Crystal record: NaLiHgTiO4 (I-4)

NaLiHgTiO4 was built from Na2CdTiO4 (I-4) by replacing 50% of the Na by Li in an ordered pattern, then replacing Cd by Hg.

Structure relaxed by HSE06 in our DFT code. Also run on that structure: PBEsol+SOC (VASP) and RPA@r2SCAN (VASP). Relaxed separately: r2SCAN (our DFT code).

Computing times, on virtual CPUs of a shared AMD EPYC server
Method | k-points | One run
HSE06 (our DFT code) | 5×5×5 | 72 s on 2 CPUs
r2SCAN (our DFT code) | 8×8×8 | 79 s on 1 CPU
PBEsol+SOC (VASP) | 8×8×8 | not given
r2SCAN+rVV10 (our DFT code) | 8×8×8 | 41 s on 1 CPU
OFR2 (VASP) | 8×8×8 | not given
sX-LDA (VASP) | 3×3×3 | not given
RPA@r2SCAN (VASP) | n/a | not given
HSE06+BSE (VASP) | 6×6×6 | not given
One run is the wall time to compute the 8-atom cell from scratch, at fixed geometry with those k-points, plus any analysis of its bands, orbitals and charges, which differs between methods. Semilocal runs correct the energies, forces and stresses of HSE06 (our DFT code) and sX-LDA (VASP) for a coarse k-mesh, and a single run's time leaves them out. The time of a method with +BSE in its name includes its semilocal bands and screening, but not the run whose gap it borrows. The RPA's time for a cell covers about twenty starts of its program, on the primitive cell and several k-meshes, which count as one run.

The RPA's numerical error is about 5 meV per atom in a crystal with a clear gap and 15 in one without, or at times three times that, so it doesn't resolve smaller differences.

The crystal is tetragonal (I-4). Its primitive cell in extended XYZ format, in Å:
8
Lattice="2.5026 -2.5026 4.3471 -2.5026 2.5026 4.3471 -2.5026 -2.5026 -4.3471" pbc="T T T"
O -1.556 1.15 5.479
O -1.352 -0.947 -1.132
O -0.947 -3.653 1.132
O -1.15 -1.556 3.215
Li 0 0 0
Na -2.503 0 2.174
Ti 0 -2.503 2.174
Hg 0 0 4.347

Na has 4 O at 2.31 Å; Li has 4 O at 2.00 Å; Ti has 4 O at 1.82 Å.

Property | Method and value
Band gap (eV) | HSE06 gives 3.37, r2SCAN gives 2.28, PBEsol+SOC gives 1.87
Formation energy (eV/atom) | HSE06 gives −1.994, r2SCAN gives −2.097, RPA@r2SCAN gives −2.055
Volume per atom (Å³) | HSE06 gives 13.61, r2SCAN gives 13.51
Harmonic-mean electron mass (m_e) | r2SCAN gives 0.695
Highest TO phonon at Γ (cm⁻¹) | HSE06 gives 745, r2SCAN gives 726

In HSE06 the gap is indirect. Excitons were added by the Bethe-Salpeter equation (HSE06+BSE, in VASP), on r2SCAN bands moved rigidly to the gap of HSE06. In tests, such excitons' binding energies lay 10 to 90% above those of published calculations. The ions are held still. In a polar crystal their screening weakens the real binding, at times severalfold if it is well under 1 eV. The equation's k-mesh and limited bands can put its refractive index 5% off, or 10% near the absorption edge. HSE06's gap is often 1 to 3 eV too narrow in a wide-gap crystal, and about 1 eV in a thin film, which puts the excitons too low by as much, and an index up to 15% too high. In HSE06+BSE, the lowest direct exciton's binding energy is 0.87 eV, the lowest bright exciton's energy is 3.28 eV and the mean refractive index at 589 nm is 2.17. The binding energy counts from the smallest direct gap, and that exciton is bright.

At 0 K, HSE06 finds no imaginary vibration at the zone centre.